Magnetic moments of Ba2CoSi3 (Fddd)

The starting structure is that of Ba2AgSi3 (Fddd), with Ag replaced by Co.

Method
VASP relaxed the atoms and the lattice in PBE, with PBE PAW potentials (Si, Co, Ba_sv_GW), a 520 eV cutoff, Gaussian smearing of 0.1 eV and 4×4×4 k-points along the computed cell's own vectors. The spins are collinear and spin–orbit coupling is left out, so no moment has an orbital part. An atom's moment is the part within a sphere round it, so the atoms' moments needn't add up to the cell's. In a test, such moments on V to Ni lay typically 0.2 to 0.4 μB from measured ordered moments. In a test, a search of spin orders like the one below ended with antiparallel spins for three in four known antiferromagnets, and with parallel ones for seven in eight ferromagnets.

Computing times, on virtual CPUs of a shared Intel Xeon server
Method | k-points | Work | Runs | Total CPU time
PBE (VASP) | 4×4×4 | 1 cell of 24 atoms, relaxed | 6 | 9.2 h
A total includes any relaxation, mostly from another method's geometry, and further runs for band edges, spin states, other properties or references, whose cells and meshes can differ.

The PBE formation energy is against the pure elements, each relaxed by the same method, and has no fitted corrections. In a test on known compounds, such values lay typically 0.05 eV per atom from measured enthalpies, and over 0.18 in one case of ten. It doesn't show whether the crystal is stable against other compounds.

Results
Net spin moment of the 24-atom cell: PBE gives 0.00 μB
Formation energy: PBE gives −0.340 eV/atom
Volume: PBE gives 24.92 Å³ per atom

In PBE the state given has antiparallel spins that cancel, and no gap or one of under 0.1 eV. Its spins started with sizes of 2.5 μB on Co. The crystal was first relaxed from a start with parallel spins, and two other patterns of signs were then tried at that geometry. The lower lay 46 meV per atom of Co below the first state, so it was relaxed in its turn and is the one given. The first had parallel spins, with a net moment of 3.03 μB for this cell. An order that wasn't tried may lie lower. The relaxation kept the symmetry of the atoms and their starting spins. Any distortions of under 0.02 Å were then averaged out.

Structure
The crystal is orthorhombic (Fddd). Its 24-atom cell in fractional coordinates:
a, b, c = 12.382, 10.91, 8.273 Å; α, β, γ = 79.09°, 59.91°, 41°
Si 0.3273 0.6734 0.8464
Si 0.1528 0.8464 0.6734
Si 0.8464 0.1528 0.3273
Si 0.6734 0.3273 0.1528
Si 0.9227 0.5766 0.4036
Si 0.0972 0.4036 0.5766
Si 0.4036 0.0972 0.9227
Si 0.9236 0.5764 0.9236
Si 0.6736 0.3264 0.6736
Si 0.3264 0.6736 0.3264
Si 0.5764 0.9236 0.5764
Si 0.5766 0.9227 0.0972
Co 0.0833 0.4167 0.0833
Co 0.1667 0.8333 0.1667
Co 0.4167 0.0833 0.4167
Co 0.8333 0.1667 0.8333
Ba 0.1249 0.1249 0.3751
Ba 0.8749 0.8749 0.1251
Ba 0.1251 0.1251 0.8749
Ba 0.3751 0.3751 0.1249
Ba 0.6239 0.6239 0.3761
Ba 0.3761 0.3761 0.6239
Ba 0.6261 0.6261 0.8739
Ba 0.8739 0.8739 0.6261

Spin moments in μB, in the same order of atoms:
PBE: −0.02 0.02 −0.02 0.02 0.02 −0.02 0.02 0.02 0.02 −0.02 −0.02 −0.02 1.06 −1.06 −1.06 1.06 0.00 0.00 0.00 0.00 0.00 0.00 0.00 0.00